Relaxed structures: FePt3

A uniaxial stress strained FePt3 along [001]. Positive strain is tensile. The atoms and the rest of the lattice relaxed, so that the only stress is the imposed one.

FePt3 (P4/mmm), -1.6% uniaxial strain along [001], spin-polarized, relaxed in PBEsol (VASP):
{"group": "P4/mmm", "cell": {"a": 3.891, "c": 3.764}, "sites": [["Fe", "1a", 0, 0, 0], ["Pt", "1c", 0.5, 0.5, 0], ["Pt", "2e", 0, 0.5, 0.5]]}

FePt3 (P4/mmm), -0.8% uniaxial strain along [001], spin-polarized, relaxed in PBEsol (VASP):
{"group": "P4/mmm", "cell": {"a": 3.878, "c": 3.795}, "sites": [["Fe", "1a", 0, 0, 0], ["Pt", "1c", 0.5, 0.5, 0], ["Pt", "2e", 0, 0.5, 0.5]]}

FePt3 (P4/mmm), +0.8% uniaxial strain along [001], spin-polarized, relaxed in PBEsol (VASP):
{"group": "P4/mmm", "cell": {"a": 3.855, "c": 3.856}, "sites": [["Fe", "1a", 0, 0, 0], ["Pt", "1c", 0.5, 0.5, 0], ["Pt", "2e", 0, 0.5, 0.5]]}

FePt3 (P4/mmm), +1.6% uniaxial strain along [001], spin-polarized, relaxed in PBEsol (VASP):
{"group": "P4/mmm", "cell": {"a": 3.844, "c": 3.886}, "sites": [["Fe", "1a", 0, 0, 0], ["Pt", "1c", 0.5, 0.5, 0], ["Pt", "2e", 0, 0.5, 0.5]]}

FePt3 (P4/mmm), +1.6% uniaxial strain along [001], other dimensions held, spin-polarized, relaxed in PBEsol (VASP):
{"group": "P4/mmm", "cell": {"a": 3.866, "c": 3.886}, "sites": [["Fe", "1a", 0, 0, 0], ["Pt", "1c", 0.5, 0.5, 0], ["Pt", "2e", 0, 0.5, 0.5]]}
